Relaxed structures: BaTiO3

In BaTiO3, one Ti atom in 6 was replaced by Ru, Te or Au. All runs used one cell of 30 atoms, in which the atoms and the lattice relaxed.

Ru substituting for Ti in BaTiO3 (Amm2), 1 in 6, spin-polarized, relaxed in PBEsol:
30
Lattice="-3.9648 -0.0018 5.6176 -3.9648 0.0018 -5.6176 0 -8.4242 2.8114" pbc="T T T"
Ba -3.964 -8.422 -2.802
O -3.97 -5.61 -2.805
Ba -3.961 -2.81 -2.805
O -3.975 0.001 -2.806
Ru -1.982 -0.001 -2.807
O -5.947 -4.21 -1.399
O -5.947 -1.413 -1.397
O -1.982 -1.402 -1.396
Ti -5.947 -8.416 0.013
Ba -3.961 -5.61 0.006
Ti -5.947 -2.8 -0.015
O -3.969 -2.814 0.004
Ti -1.982 -2.812 0.026
O -5.947 -7.029 1.407
O -1.982 -7.013 1.415
O -5.947 -4.232 1.416
O -1.982 -4.195 1.401
O -5.947 -1.412 1.402
O -1.982 -1.403 1.404
Ba -3.965 -8.423 2.816
Ti -5.947 -5.596 2.806
O -3.959 -5.612 2.812
Ti -1.982 -5.629 2.827
Ba -3.969 -2.812 2.813
O -3.954 -0.001 2.812
O -5.947 -7.024 4.213
O -1.982 -7.013 4.213
O -5.947 -4.218 4.213
Ba -3.968 -5.612 5.623
O -3.96 -2.816 5.621

Ru substituting for Ti in BaTiO3 (Amm2), 1 in 6, spin-polarized, relaxed in r2SCAN:
30
Lattice="-3.9963 0.0113 5.6755 -3.9963 -0.0113 -5.6755 0 -8.5001 2.8208" pbc="T T T"
O -3.986 -5.669 -2.847
Ba -3.994 -2.831 -2.817
O -1.998 -1.376 -1.487
O -5.994 -1.428 -1.438
O -4.05 -8.504 -0.027
Ru -1.998 -8.504 -0.018
Ba -3.987 -5.675 0.013
Ti -5.994 -2.824 0.016
O -3.995 -2.849 -0.034
Ti -5.994 -8.479 0.086
Ti -1.998 -2.843 0.118
O -5.994 -7.116 1.39
O -1.998 -7.052 1.43
O -5.994 -4.269 1.403
O -1.998 -4.214 1.371
O -5.994 -1.459 1.364
O -1.998 -1.45 1.355
Ba -3.985 -8.495 2.836
Ba -0.011 -8.495 2.836
O -4.006 -5.658 2.829
Ti -1.998 -5.713 2.899
Ti -5.994 -5.585 2.857
Ba -3.998 -2.82 2.858
O -1.998 -7.055 4.221
O -5.994 -4.279 4.2
O -1.998 -4.258 4.228
O -5.994 -7.107 4.253
O -3.943 -8.493 5.648
O -3.998 -2.837 5.642
Ba -4.006 -5.664 5.689

Te substituting for Ti in BaTiO3 (Amm2), 1 in 6, relaxed in PBEsol:
30
Lattice="-3.9945 0.0037 5.7932 -3.9945 -0.0037 -5.7932 0 -8.6263 2.8911" pbc="T T T"
O -4.015 -5.705 -2.969
Ba -4.021 -2.916 -2.855
O -4.104 -0.012 -2.913
Ba -3.987 -8.628 -2.789
Te -1.997 -0.004 -2.76
O -5.992 -1.425 -1.476
O -1.997 -1.427 -1.398
O -3.99 -2.922 -0.072
Ba -3.993 -5.71 0.042
Ti -5.992 -2.938 0.064
Ti -5.992 -8.624 0.232
Ti -1.997 -2.88 0.154
O -5.992 -4.343 1.319
O -5.992 -1.605 1.303
O -5.992 -7.222 1.404
O -1.997 -4.286 1.35
O -1.997 -1.51 1.388
O -1.997 -7.186 1.501
O -3.974 -5.702 2.824
Ba -3.968 -2.912 2.938
O -3.885 -0.009 2.88
Ba -4.002 -8.624 3.004
Ti -1.997 -5.764 3.049
Ti -5.992 -5.656 2.966
O -5.992 -7.029 4.164
O -5.992 -4.293 4.212
O -1.997 -7.116 4.296
O -1.997 -4.326 4.255
O -3.999 -2.918 5.721
Ba -3.996 -5.706 5.835

Te substituting for Ti in BaTiO3 (Amm2), 1 in 6, relaxed in r2SCAN:
30
Lattice="-3.9997 0.0042 5.8779 -3.9997 -0.0042 -5.8779 0 -8.7406 2.9328" pbc="T T T"
O -4.03 -5.78 -3.037
Ba -4.025 -2.953 -2.899
O -4.105 -0.011 -2.913
Ba -3.982 -8.742 -2.791
Ti -6 -0.003 -2.645
O -6 -1.436 -1.494
O -2 -1.399 -1.429
O -3.987 -2.964 -0.096
Ba -3.995 -5.787 0.039
Ti -6 -2.985 0.079
Te -2 -8.741 0.184
Ti -2 -2.923 0.165
O -6 -4.403 1.305
O -2 -4.331 1.339
O -6 -1.678 1.304
O -6 -7.335 1.433
O -2 -1.552 1.392
O -2 -7.324 1.504
O -3.969 -5.775 2.841
Ti -6 -5.724 3.013
Ba -3.975 -2.949 2.979
O -3.894 -0.007 2.965
Ba -4.018 -8.738 3.087
Ti -2 -5.832 3.11
O -6 -7.064 4.212
O -6 -4.341 4.234
O -2 -7.191 4.341
O -2 -4.402 4.291
O -4.013 -2.96 5.782
Ba -4.004 -5.783 5.917

Te substituting for Ti in BaTiO3 (Amm2), 1 in 6, relaxed in HSE06:
30
Lattice="-3.9746 0.0095 5.8942 -3.9746 -0.0095 -5.8942 0 -8.7512 2.933" pbc="T T T"
O -4.009 -5.787 -3.064
Ba -4.001 -2.965 -2.9
O -4.084 -0.012 -2.915
Ba -3.961 -8.755 -2.786
O -5.962 -1.43 -1.492
O -1.987 -1.39 -1.444
O -3.961 -2.974 -0.113
Ba -3.97 -5.788 0.044
Ti -5.962 -2.991 0.09
Te -1.987 -8.754 0.183
Ti -1.987 -2.927 0.167
Ti -5.962 -8.754 0.317
O -5.962 -4.411 1.288
O -1.987 -4.329 1.32
O -5.962 -1.702 1.304
O -5.962 -7.355 1.442
O -1.987 -1.572 1.378
O -1.987 -7.351 1.488
O -3.941 -5.778 2.83
Ti -5.962 -5.731 3.024
Ba -3.948 -2.956 2.994
O -3.866 -0.002 2.979
Ba -3.988 -8.746 3.108
Ti -1.987 -5.832 3.124
O -5.962 -7.051 4.217
O -5.962 -4.347 4.215
O -1.987 -7.182 4.333
O -1.987 -4.412 4.285
O -3.988 -2.964 5.781
Ba -3.979 -5.779 5.938

Au substituting for Ti in BaTiO3 (Amm2), 1 in 6, spin-polarized, relaxed in PBEsol:
30
Lattice="-3.9585 0.0796 5.7 -3.9585 -0.0796 -5.7 0 -8.5061 2.7321" pbc="T T T"
Ba -3.97 -8.564 -2.95
O -3.957 -5.721 -2.911
Ba -3.945 -2.88 -2.882
O -4.001 -0.058 -2.868
O -5.938 -1.492 -1.494
O -1.979 -1.458 -1.436
Au -1.979 -8.543 -0.119
O -3.953 -2.897 -0.083
Ti -5.938 -2.832 -0.098
Ti -5.938 -8.463 -0.033
Ba -3.938 -5.669 -0.036
Ti -1.979 -2.806 0.08
O -5.938 -7.19 1.29
O -5.938 -1.556 1.259
O -1.979 -1.443 1.342
O -5.938 -4.333 1.362
O -1.979 -4.199 1.358
O -1.979 -6.973 1.458
Ba -3.947 -8.485 2.75
O -3.96 -5.641 2.789
Ti -5.938 -5.533 2.83
Ba -3.972 -2.8 2.818
O -3.916 0.021 2.832
Ti -1.979 -5.654 2.853
O -5.938 -7.058 4.146
O -1.979 -7.052 4.207
O -5.938 -4.254 4.162
O -1.979 -4.236 4.205
O -3.964 -2.818 5.617
Ba -3.979 -5.589 5.663

Au substituting for Ti in BaTiO3 (Amm2), 1 in 6, spin-polarized, relaxed in r2SCAN:
30
Lattice="-3.974 0.1023 5.7591 -3.974 -0.1023 -5.7591 0 -8.5795 2.7275" pbc="T T T"
Ba -3.991 -8.654 -3.009
O -3.97 -5.793 -2.967
Ba -3.963 -2.912 -2.914
O -4.014 -0.069 -2.901
O -5.961 -1.511 -1.522
O -1.987 -1.474 -1.467
Au -1.987 -8.616 -0.146
O -3.973 -2.927 -0.104
Ti -5.961 -2.846 -0.082
Ti -5.961 -8.545 -0.041
Ba -3.948 -5.725 -0.046
Ti -1.987 -2.829 0.087
O -5.961 -1.578 1.243
O -5.961 -7.276 1.256
O -1.987 -4.229 1.338
O -1.987 -1.471 1.332
O -1.987 -7.036 1.449
O -5.961 -4.368 1.356
Ba -3.957 -8.552 2.751
O -3.978 -5.691 2.792
Ba -3.985 -2.81 2.845
Ti -1.987 -5.695 2.897
Ti -5.961 -5.559 2.853
O -3.934 0.033 2.858
O -5.961 -7.108 4.162
O -1.987 -7.107 4.22
O -5.961 -4.289 4.167
O -1.987 -4.288 4.202
Ba -4 -5.623 5.713
O -3.975 -2.825 5.655

Au substituting for Ti in BaTiO3 (Amm2), 1 in 6, spin-polarized, relaxed in HSE06:
30
Lattice="-3.9423 0.1699 5.7821 -3.9423 -0.1699 -5.7821 0 -8.5734 2.6376" pbc="T T T"
Ba -3.968 -8.693 -3.105
O -3.938 -5.853 -3.059
Ba -3.937 -2.938 -2.938
O -3.973 -0.1 -2.913
O -5.913 -1.537 -1.562
O -1.971 -1.495 -1.497
Au -1.971 -8.626 -0.232
O -3.94 -2.949 -0.152
Ti -5.913 -8.555 -0.111
Ba -3.914 -5.731 -0.093
Ti -5.913 -2.833 -0.061
Ti -1.971 -2.817 0.068
O -5.913 -7.306 1.158
O -5.913 -1.59 1.199
O -5.913 -4.365 1.292
O -1.971 -4.24 1.289
O -1.971 -1.493 1.294
O -1.971 -7.067 1.352
Ba -3.917 -8.523 2.677
O -3.947 -5.683 2.723
Ti -5.913 -5.531 2.823
Ba -3.948 -2.768 2.844
Ti -1.971 -5.636 2.875
O -3.911 0.07 2.869
O -5.913 -7.081 4.093
O -1.971 -7.088 4.144
O -5.913 -4.275 4.101
O -1.971 -4.297 4.122
O -3.945 -2.779 5.63
Ba -3.97 -5.561 5.689
